Relaxed structures: Hf5ZrV2N8

The amount of Bi in Hf5ZrV2N8 was varied, by putting it in place of one Hf atom (site 3 of 5) in cells of 32 and 16 atoms. In each cell the atoms and the lattice relaxed.

Bi substituting for Hf (site 3 of 5) in Hf5ZrV2N8 (P4mm), 10% Bi, spin-polarized, relaxed in PBEsol (doubtful):
32
Lattice="-3.169 3.169 0 -3.169 -3.169 0 3.169 0 17.8127" pbc="T T T"
N -1.584 -1.584 0.164
Hf -3.169 0 0.246
Hf 0 0 0.246
N -1.584 1.584 0.188
N -3.169 0 2.341
N 0 0 2.341
V -1.584 -1.584 2.372
V -1.584 1.584 2.383
N -1.584 -1.584 4.275
V -3.169 0 4.269
V 0 0 4.269
N -1.584 1.584 4.311
Zr -1.584 -1.584 6.377
N -3.169 0 6.466
N 0 0 6.466
Zr -1.584 1.584 6.45
N -1.584 -1.584 8.695
Hf -3.169 0 8.698
Hf 0 0 8.698
N -1.584 1.584 8.792
Bi -1.584 -1.584 11.106
N -3.169 0 11.105
N 0 0 11.105
Hf -1.584 1.584 11.089
N -1.584 1.584 13.4
N -1.584 -1.584 13.503
Hf -3.169 0 13.519
Hf 0 0 13.519
Hf -1.584 -1.584 15.747
Hf -1.584 1.584 15.696
N -3.169 0 15.771
N 0 0 15.771
